Relaxed structures: CrAs

Biaxial strain was applied to CrAs in the (100) plane. Positive strain is tensile. The atoms and the rest of the lattice relaxed, so that the only stress is the imposed one.

CrAs (Pnma), -0.8% biaxial strain in the (100) plane, spin-polarized, relaxed in PBE:
{"group": "Pnma", "cell": {"a": 5.694, "b": 3.548, "c": 6.223}, "sites": [["As", "4c", 0.2147, 0.25, 0.5805], ["Cr", "4c", 0.0017, 0.25, 0.2163]]}

CrAs (Pnma), -1.6% biaxial strain in the (100) plane, spin-polarized, relaxed in PBE:
{"group": "Pnma", "cell": {"a": 5.725, "b": 3.52, "c": 6.173}, "sites": [["As", "4c", 0.2135, 0.25, 0.5802], ["Cr", "4c", 0.0021, 0.25, 0.2148]]}

CrAs (Pnma), -2.4% biaxial strain in the (100) plane, spin-polarized, relaxed in PBE:
{"group": "Pnma", "cell": {"a": 5.757, "b": 3.491, "c": 6.123}, "sites": [["As", "4c", 0.2125, 0.25, 0.5799], ["Cr", "4c", 0.0024, 0.25, 0.2133]]}

CrAs (Pnma), -2.4% biaxial strain in the (100) plane, other dimensions held, spin-polarized, relaxed in PBE:
{"group": "Pnma", "cell": {"a": 5.666, "b": 3.491, "c": 6.123}, "sites": [["As", "4c", 0.2111, 0.25, 0.5799], ["Cr", "4c", 0.0029, 0.25, 0.2128]]}
